Computed properties of Ir3Co2Al5 (C2/m)

This crystal was derived from Rh3Co2Al5 (C2/m; itself made from RhAl by substitution) by replacing Rh by Ir.

How was it computed?
Structure relaxed by PBE in the program VASP. Relaxed separately: the machine-learned potential PET-OMat-S.

Computing times, on virtual CPUs of a shared server
Method | k-points | One run
PBE (VASP) | 8×8×6 | 2.7 min on 8 CPUs
PET-OMat-S | n/a | under 1 s on 1 CPU
One run is the wall time to compute the 10-atom cell from scratch, at fixed geometry with those k-points, plus any analysis of its bands, orbitals and charges, which differs between methods.

The density of states is a broadened average over interpolated bands, and can be 20% or more from the value at the Fermi level itself. The spins were started parallel, and another order may lie lower.

Where are the atoms?
The crystal is monoclinic (C2/m). Its primitive cell in extended XYZ format, in Å:
10
Lattice="6.28 -2.0936 -0.0129 6.28 2.0936 -0.0129 -1.4056 0 4.9476" pbc="T T T"
Al 7.655 0 3.981
Al 0.659 0 1.932
Al 6.28 0 -0.013
Al 10.495 0 2.99
Al 3.499 0 0.94
Co -0.004 0 4.451
Co 11.159 0 0.471
Ir 2.778 0 3.463
Ir 8.376 0 1.459
Ir 5.577 0 2.461

What does the calculation predict?
Property | Method and value
Formation energy (eV/atom) | PBE gives −0.804, PET-OMat-S gives −0.810
Spin moment per atom (μB) | PBE gives 0.04
Volume per atom (Å³) | PBE gives 13.00, PET-OMat-S gives 12.98
Bulk modulus (GPa) | PET-OMat-S gives 204
Density of states at E_F (states/eV per atom) | PBE gives 0.38

It has no band gap in PBE, and the states at the Fermi level are mainly Co d and Ir d.

What is known of its stability?
At 0 K, PET-OMat-S finds no imaginary vibration in a supercell of 80 atoms.